BaSrZn2SiSn (P3m1)

The starting structure is a calculated one from the Open Quantum Materials Database.

Method
Structure relaxed by r2SCAN in our DFT code. Relaxed separately: PBEsol (our DFT code) and the machine-learned potential MACE-MPA-0.

Computing times, on virtual CPUs of a shared Intel Xeon server
Method | k-points | One run
r2SCAN (our DFT code) | 11×11×4 | 1.9 min on 1 CPU
r2SCAN (VASP) | 11×11×4 | not given
PBEsol (our DFT code) | 11×11×4 | 66 s on 1 CPU
r2SCAN+SOC (our DFT code) | 11×11×4 | 5.1 min on 1 CPU
MACE-MPA-0 | n/a | under 1 s on 1 CPU
One run is the wall time to compute the 6-atom cell from scratch, at fixed geometry with those k-points, plus any analysis of its bands, orbitals and charges, which differs between methods.

The density of states is a broadened average over interpolated bands, and can be 20% or more from the value at the Fermi level itself.

Structure
The crystal is trigonal (P3m1). Its primitive cell in POSCAR format:
BaSrZn2SiSn
1.0
4.4855 0 0
-2.2428 3.8846 0
0 0 9.542
Si Zn Sr Sn Ba
1 2 1 1 1
Direct
0.6667 0.3333 0.248
0.3333 0.6667 0.2516
0.6667 0.3333 0.7249
0 0 0.4779
0.3333 0.6667 0.7269
0 0 0.9993

Properties
Property | Method and value
Formation energy (eV/atom) | r2SCAN gives −0.535, PBEsol gives −0.463, MACE-MPA-0 gives −0.434
Volume per atom (Å³) | r2SCAN gives 27.71, PBEsol gives 26.69, MACE-MPA-0 gives 28.18
Bulk modulus (GPa) | PBEsol gives 46, MACE-MPA-0 gives 40
Density of states at E_F (states/eV per atom) | r2SCAN gives 0.23, PBEsol gives 0.28
Shear modulus (GPa) | PBEsol gives 30, MACE-MPA-0 gives 24
Debye temperature from elasticity (K) | PBEsol gives 265, MACE-MPA-0 gives 237
Highest phonon at Γ (cm⁻¹) | PBEsol gives 240, MACE-MPA-0 gives 197

It has no band gap in r2SCAN.

Stability
At 0 K, PBEsol finds no imaginary vibration at the zone centre.